Monoclinic Sc2Fe3RuC2P2 from first principles

This crystal was modelled from ScFe2CP (Cmcm) by replacing 25% of the Fe by Ru in an ordered pattern.

Structure relaxed by r2SCAN in the program VASP. Relaxed separately: PBEsol (VASP) and the machine-learned potential PET-OMat-S.

Computing times, on virtual CPUs of a shared Intel Xeon server
Method | k-points | One run
r2SCAN (VASP) | 9×9×5 | not given
r2SCAN (GPAW) | 9×9×5 | 9.4 min on 8 CPUs
PBEsol (VASP) | 9×9×5 | not given
PET-OMat-S | n/a | under 1 s on 1 CPU
PBEsol+DMFT (w2dynamics) | 10×10×6 | not given
One run is the wall time to compute the 10-atom cell from scratch, at fixed geometry with those k-points, plus any analysis of its bands, orbitals and charges, which differs between methods. DMFT's k-points and times are for primitive cells, which can have fewer atoms, and one run covers its bands and all the iterations of its loop.

The properties listed below are for a state with no moment on Fe. The formation energy's elemental references include diamond-cubic C and orthorhombic P. The density of states is a broadened average over interpolated bands, and can be 20% or more from the value at the Fermi level itself.

Property | Method and value
Formation energy (eV/atom) | r2SCAN gives −0.618, PBEsol gives −0.752, PET-OMat-S gives −0.690
Volume per atom (Å³) | r2SCAN gives 12.12, PBEsol gives 11.94, PET-OMat-S gives 12.29
Bulk modulus (GPa) | PET-OMat-S gives 205
Density of states within 0.4 eV of E_F (states/eV per atom) | r2SCAN gives 0.50, PBEsol gives 0.54

It has no band gap in r2SCAN, and the states at the Fermi level are mainly Fe d. Dynamical mean-field theory (PBEsol+DMFT in w2dynamics; U = 6.6 eV and J = 0.82 eV on Fe d; U = 4.7 eV and J = 0.62 eV on Ru d; a static U of 2 eV on P p) describes the paramagnet at 600 K. Such results depend on U and J, and some true Mott insulators stay metals. The paramagnet is a Fermi liquid. It has a mass enhancement of 1.3 and no large unscreened d moment.

At 0 K, PET-OMat-S finds no imaginary vibration in a supercell of 80 atoms. Its r2SCAN energy of mixing from ScFe2CP and ScRu2CP in the Cmcm structure is +12 meV/atom.

Monoclinic, Cm (No. 8), with a = 10.466 Å, b = 3.516 Å, c = 6.586 Å, β = 90.9°
C 2a (0.9922, 0, 0.002), 2a (0.0029, 0, 0.500)
P 2a (0.7366, 0, 0.738), 2a (0.2709, 0, 0.258)
Sc 2a (0.4548, 0, 0.746), 2a (0.5396, 0, 0.257)
Ru 2a (0.1644, 0, 0.944)
Fe 2a (0.8325, 0, 0.059), 2a (0.8380, 0, 0.446), 2a (0.1681, 0, 0.549)